Monoclinic NiNb2S4Se2 from first principles

The starting structure is a calculated one from the Open Quantum Materials Database.

Our DFT code relaxed the cell in r2SCAN+D3(BJ), with our DFT code's soft PAW datasets, plane waves to 500 eV, Gaussian smearing of 0.1 eV. A copy was also relaxed with rVV10 (our DFT code).

Computing times, on virtual CPUs of a shared AMD EPYC server
Method | k-points | One run
r2SCAN+D3(BJ) (our DFT code) | 9×9×9 | 2.7 min on 2 CPUs
r2SCAN+D3(BJ) (VASP) | 9×9×9 | not given
rVV10 (our DFT code) | 9×9×9 | 2.4 min on 1 CPU
r2SCAN (our DFT code) | 9×9×9 | 3.4 min on 2 CPUs
HSE06+D3(BJ) (our DFT code) | 9×9×9 | 5.4 min on 16 CPUs
HSE03 (our DFT code) | 9×9×9 | 5.3 min on 16 CPUs
PBEsol+DMFT (w2dynamics) | 12×12×12 | not given
One run is the wall time to compute the 9-atom cell from scratch, at fixed geometry with those k-points, plus any analysis of its bands, orbitals and charges, which differs between methods. DMFT's k-points and times are for primitive cells, which can have fewer atoms, and one run covers its bands and all the iterations of its loop.

The properties listed below are for a state with no moment on Ni. The formation energy's elemental references include the S8 molecule. The density of states is a broadened average over interpolated bands, and can be 20% or more from the value at the Fermi level itself. The k-mesh alone can make changes of about 3% in the density of states, so its trend here is hardly resolved.

The crystal is monoclinic (C2/m). Its primitive cell in POSCAR format:
NiNb2S4Se2
1.0
0 -3.3132 0
-6.0426 1.6566 -0.2289
-1.3443 1.6566 -8.8667
S Ni Se Nb
4 1 2 2
Direct
0.7996 0.715 0.8842
0.2004 0.285 0.1158
0.6641 0.7839 0.5443
0.3359 0.2161 0.4557
0 0 0
0.9973 0.7605 0.2341
0.0027 0.2395 0.7659
0.6802 0.0707 0.2896
0.3198 0.9293 0.7104

Property | r2SCAN+D3(BJ) | rVV10
Formation energy (eV/atom) | −0.963 | −0.848
Volume per atom (Å³) | 19.61 | 20.35
Bulk modulus (GPa) | n/a | 43
Density of states at E_F (states/eV per atom) | 0.18 | 0.21
Shear modulus (GPa) | n/a | 21
Highest phonon at Γ (cm⁻¹) | n/a | 370

It has no band gap in r2SCAN+D3(BJ). It has none in HSE06+D3(BJ) or HSE03 either. Dynamical mean-field theory (PBEsol+DMFT in w2dynamics; U = 3 eV and J = 0.48 eV on Nb d; U = 8.5 eV and J = 0.93 eV on Ni d; a static U of 3 eV on S p and 3 eV on Se p) describes the paramagnet at 600 K. Such results depend on U and J, and some true Mott insulators stay metals. The paramagnet is a Fermi liquid. It has a mass enhancement of 1.1 and no large unscreened d moment.

At 0 K, rVV10 finds no imaginary vibration at the zone centre.